Computed properties of TiGaAl (I41md)

The starting structure is that of TiGa2 (I4_1/amd), with half of the Ga replaced by Al in one ordered arrangement.

Structure relaxed by PBEsol in the program VASP. Relaxed separately: the machine-learned potential PET-OMAD-S.

Computing times, on virtual CPUs of a shared server
Method | k-points | One run
PBEsol (VASP) | 8×8×8 | 3.8 min on 2 CPUs
PET-OMAD-S | n/a | under 1 s on 1 CPU
One run is the wall time to compute the 12-atom cell from scratch, at fixed geometry with those k-points, plus any analysis of its bands, orbitals and charges, which differs between methods.

The density of states is a broadened average over interpolated bands, and can be 20% or more from the value at the Fermi level itself.

Formation energy (eV/atom): PBEsol gives −0.481, PET-OMAD-S gives −0.477
Volume per atom (Å³): PBEsol gives 15.26, PET-OMAD-S gives 15.26
Bulk modulus (GPa): PET-OMAD-S gives 101
Density of states within 0.4 eV of E_F (states/eV per atom): PBEsol gives 0.42

It has no band gap in PBEsol, and the states at the Fermi level are mainly Ti d.

At 0 K, PET-OMAD-S finds no imaginary vibration in a supercell of 48 atoms.

data_TiGaAl
_symmetry_space_group_name_H-M 'I41md'
_symmetry_Int_Tables_number 109
_cell_length_a 3.897
_cell_length_b 3.897
_cell_length_c 24.116
_cell_angle_alpha 90
_cell_angle_beta 90
_cell_angle_gamma 90
loop_
_atom_site_label
_atom_site_fract_x
_atom_site_fract_y
_atom_site_fract_z
Al1 0 0 0.837
Al2 0 0 0.9999
Ti1 0 0 0.3272
Ti2 0 0 0.1729
Ga1 0 0 0.6618
Ga2 0 0 0.5012